Relaxed structures: SnGeSb4Se8

Sheets with different numbers of (100) layers were taken from layered SnGeSb4Se8, stacked as in the bulk. Indices refer to the conventional cell of the ordered crystal (Cm). On the hexagonal axes of the simpler crystal in which Ge and Sn aren't told apart, (100) is of the type {0001}. Each sheet stands free in vacuum, and its atoms and in-plane lattice relaxed.

A sheet of SnGeSb4Se8 (Cm), 1 layer, relaxed in PBE+D3(BJ) (VASP):
14
Lattice="4.0005 0 0 0 6.9328 0 0 0 23.4915" pbc="T T F"
Se 0 6.834 6.428
Se 2 3.552 6.477
Ge 0 4.633 7.809
Sn 2 1.145 7.874
Se 0 2.315 10.14
Se 2 5.766 10.137
Sb 2 3.472 11.734
Sb 0 6.93 11.741
Se 2 1.147 13.589
Se 0 4.622 13.588
Sb 0 2.32 15.492
Sb 2 5.789 15.475
Se 0 0.007 17.035
Se 2 3.464 17.04

A sheet of SnGeSb4Se8 (Cm), 2 layers, relaxed in PBE+D3(BJ) (VASP):
28
Lattice="4.015 0 0 0 6.9695 0 0 0 36.4486" pbc="T T F"
Se 0 6.856 6.441
Se 2.008 3.563 6.482
Ge 0 4.64 7.8
Sn 2.008 1.146 7.858
Se 0 2.317 10.109
Se 2.008 5.786 10.103
Sb 2.008 3.474 11.692
Sb 0 6.95 11.686
Se 2.008 1.15 13.53
Se 0 4.643 13.531
Sb 0 2.328 15.417
Sb 2.008 5.819 15.404
Se 0 0.006 16.959
Se 2.008 3.488 16.972
Se 2.008 1.075 19.478
Se 0 4.722 19.512
Ge 2.008 5.821 20.833
Sn 0 2.316 20.928
Se 2.008 3.491 23.149
Se 0 6.958 23.139
Sb 2.008 1.161 24.731
Sb 0 4.655 24.734
Se 0 2.317 26.563
Se 2.008 5.811 26.567
Sb 0 0.017 28.45
Sb 2.008 3.497 28.461
Se 2.008 1.171 29.997
Se 0 4.649 29.995
